Relaxed structures: TeO2

In TeO2, one O atom in 16 was replaced by H, Si or Br. All runs used one cell of 24 atoms, in which the atoms and the lattice relaxed.

H substituting for O in TeO2 (P41212), 1 in 16, spin-polarized, relaxed in r2SCAN:
24
Lattice="-4.7768 4.9055 0.0185 -4.8005 -4.929 -0.1607 4.8961 0.1466 7.8057" pbc="T T T"
Te -4.639 0.122 0.003
O -7.837 -1.102 0.445
O -3.068 -1.186 0.504
H -4.048 -3.721 0.888
O -4.086 1.313 1.361
Te -2.446 -2.308 1.914
Te -2.522 2.647 1.974
O -6.017 -0.666 2.402
O -1.087 -0.37 2.39
O -3.565 -1.713 3.346
O -3.652 3.123 3.393
Te -4.869 -0.119 3.804
Te -0.03 -0.027 3.889
O -1.64 -3.6 4.284
O -1.563 1.323 4.388
O -0.655 -1.148 5.27
O -0.657 3.727 5.381
Te -2.192 -2.51 5.719
Te -2.217 2.342 5.832
O -3.488 0.67 6.143
O 1.337 0.776 6.356
O -1.06 -3.041 7.144
O -1.144 1.813 7.287
Te -4.617 0.192 7.612

H substituting for O in TeO2 (P41212), 1 in 16, spin-polarized, relaxed in PBEsol:
24
Lattice="-4.8046 4.859 0.0191 -4.821 -4.8751 -0.1295 4.8987 0.1221 7.5386" pbc="T T T"
Te -4.719 0.071 0.009
O -7.891 -1.152 0.377
O -3.115 -1.239 0.426
H -3.987 -3.697 0.958
O -4.131 1.244 1.402
Te -2.416 -2.344 1.849
Te -2.503 2.567 1.909
O -5.983 -0.692 2.25
O -1.033 -0.412 2.245
O -3.528 -1.683 3.294
O -3.598 3.134 3.36
Te -4.858 -0.084 3.696
Te 0 0.02 3.776
O -1.662 -3.54 4.105
O -1.611 1.315 4.188
O -0.642 -1.107 5.169
O -0.674 3.69 5.237
Te -2.258 -2.441 5.553
Te -2.301 2.357 5.639
O -3.601 0.691 5.885
O 1.252 0.803 6.085
O -1.147 -3.02 7.012
O -1.252 1.755 7.122
Te 0.107 -4.706 7.389

H substituting for O in TeO2 (P41212), 1 in 16, spin-polarized, relaxed in HSE06:
24
Lattice="-4.8482 4.917 0.022 -4.8767 -4.9449 -0.1616 4.9692 0.1524 7.8264" pbc="T T T"
Te -4.686 0.16 0.017
O -7.969 -1.082 0.47
O -3.129 -1.15 0.533
H -4.159 -3.727 0.865
O -4.151 1.352 1.363
Te -2.52 -2.265 1.933
Te -2.59 2.676 1.979
O -6.078 -0.727 2.409
O -1.066 -0.389 2.397
O -3.586 -1.65 3.375
O -3.674 3.171 3.407
Te -4.985 -0.143 3.818
Te -0.051 -0.052 3.905
O -1.691 -3.64 4.295
O -1.575 1.295 4.422
O -0.673 -1.195 5.251
O -0.683 3.72 5.385
Te -2.199 -2.544 5.723
Te -2.223 2.316 5.847
O -3.542 0.689 6.169
O 1.339 0.823 6.394
O -1.081 -3.099 7.131
O -1.17 1.796 7.303
Te -4.665 0.2 7.618

Br substituting for O in TeO2 (P41212), 1 in 16, spin-polarized, relaxed in r2SCAN:
24
Lattice="-4.6895 5.0807 0.1454 -4.8914 -5.2892 -0.4152 4.9791 0.4946 8.3574" pbc="T T T"
Te -4.503 0.189 0.08
O -7.627 -1.432 0.213
O -2.743 -0.743 0.748
Br -4.135 -3.553 1.147
O -4.097 1.561 1.299
Te -2.269 -1.851 2.21
Te -2.513 2.827 2.174
O -6.243 -0.786 2.488
O -1.42 -0.213 2.978
O -3.878 3.322 3.357
O -3.672 -1.606 3.476
Te -5.099 -0.179 3.859
Te -0.013 -0.046 4.249
O -1.869 -3.604 4.266
O -1.219 1.555 4.845
O -0.596 -1.252 5.535
O -0.818 4.135 5.729
Te -2.161 -2.73 5.897
Te -2.1 2.367 6.28
O -3.113 0.586 6.442
O 1.426 1.013 6.84
O -0.868 -3.52 6.988
Te -4.409 -0.08 7.671
O -0.965 2.082 7.73

Br substituting for O in TeO2 (P41212), 1 in 16, spin-polarized, relaxed in PBEsol:
24
Lattice="-4.6811 5.0479 0.1128 -4.9151 -5.2842 -0.3475 4.9711 0.4514 7.9162" pbc="T T T"
Te -4.524 0.082 0.034
O -7.816 -1.557 0.154
O -2.73 -0.913 0.531
Br -4.098 -3.661 1.198
O -4.094 1.339 1.394
Te -2.17 -1.987 2.04
Te -2.441 2.737 2.035
O -6.109 -0.847 2.222
O -1.244 -0.321 2.683
O -3.547 -1.589 3.361
O -3.652 3.23 3.406
Te -5.013 -0.192 3.651
O -1.778 -3.49 4.025
Te 0.036 -0.038 4.085
O -1.324 1.518 4.495
O -0.631 -1.181 5.424
O -0.821 4.102 5.437
Te -2.265 -2.597 5.629
O -3.36 0.617 6.022
Te -2.183 2.361 5.95
O 1.338 1.068 6.346
O -1.095 -3.416 6.882
O -1.059 1.967 7.41
Te 0.282 5.23 7.647
